Relaxed structures: CaHfO2S

In CaHfO2S at 3 GPa, every Ca atom was replaced by Ba or Pb. Each began in the structure of CaHfO2S, and the atoms and the lattice relaxed at 3 GPa within its symmetry.

CaHfO2S (P4/mmm), at 3 GPa, relaxed in PBE (Quantum ESPRESSO):
{"group": "P4/mmm", "cell": {"a": 4.062, "c": 5.106}, "sites": [["Ca", "1d", 0.5, 0.5, 0.5], ["Hf", "1a", 0, 0, 0], ["O", "2f", 0, 0.5, 0], ["S", "1b", 0, 0, 0.5]]}

BaHfO2S (P4/mmm), at 3 GPa, relaxed in PBE (Quantum ESPRESSO):
{"group": "P4/mmm", "cell": {"a": 4.222, "c": 5.05}, "sites": [["Ba", "1d", 0.5, 0.5, 0.5], ["Hf", "1a", 0, 0, 0], ["O", "2f", 0, 0.5, 0], ["S", "1b", 0, 0, 0.5]]}

PbHfO2S (P4/mmm), at 3 GPa, relaxed in PBE (Quantum ESPRESSO):
{"group": "P4/mmm", "cell": {"a": 4.112, "c": 5.133}, "sites": [["Hf", "1a", 0, 0, 0], ["O", "2f", 0, 0.5, 0], ["Pb", "1d", 0.5, 0.5, 0.5], ["S", "1b", 0, 0, 0.5]]}
